Relaxed structures: Pb2ZrTiO6

Hydrostatic pressure was applied to Pb2ZrTiO6. The atoms and the lattice relaxed at each pressure.

Pb2ZrTiO6 (P4/mmm), at 3 GPa, relaxed in PBE (VASP):
{"group": "P4/mmm", "cell": {"a": 4.076, "c": 8.067}, "sites": [["O", "2e", 0, 0.5, 0.5], ["O", "2f", 0, 0.5, 0], ["O", "2h", 0.5, 0.5, 0.2375], ["Pb", "2g", 0, 0, 0.2363], ["Ti", "1c", 0.5, 0.5, 0], ["Zr", "1d", 0.5, 0.5, 0.5]]}

Pb2ZrTiO6 (P4/mmm), at 6 GPa, relaxed in PBE (VASP):
{"group": "P4/mmm", "cell": {"a": 4.053, "c": 8.024}, "sites": [["O", "2e", 0, 0.5, 0.5], ["O", "2f", 0, 0.5, 0], ["O", "2h", 0.5, 0.5, 0.2377], ["Pb", "2g", 0, 0, 0.2369], ["Ti", "1c", 0.5, 0.5, 0], ["Zr", "1d", 0.5, 0.5, 0.5]]}

Pb2ZrTiO6 (P4/mmm), at 9 GPa, relaxed in PBE (VASP):
{"group": "P4/mmm", "cell": {"a": 4.032, "c": 7.983}, "sites": [["O", "2e", 0, 0.5, 0.5], ["O", "2f", 0, 0.5, 0], ["O", "2h", 0.5, 0.5, 0.2379], ["Pb", "2g", 0, 0, 0.2373], ["Ti", "1c", 0.5, 0.5, 0], ["Zr", "1d", 0.5, 0.5, 0.5]]}

Pb2ZrTiO6 (P4/mmm), at 12 GPa, relaxed in PBE (VASP):
{"group": "P4/mmm", "cell": {"a": 4.012, "c": 7.946}, "sites": [["O", "2e", 0, 0.5, 0.5], ["O", "2f", 0, 0.5, 0], ["O", "2h", 0.5, 0.5, 0.2381], ["Pb", "2g", 0, 0, 0.2377], ["Ti", "1c", 0.5, 0.5, 0], ["Zr", "1d", 0.5, 0.5, 0.5]]}
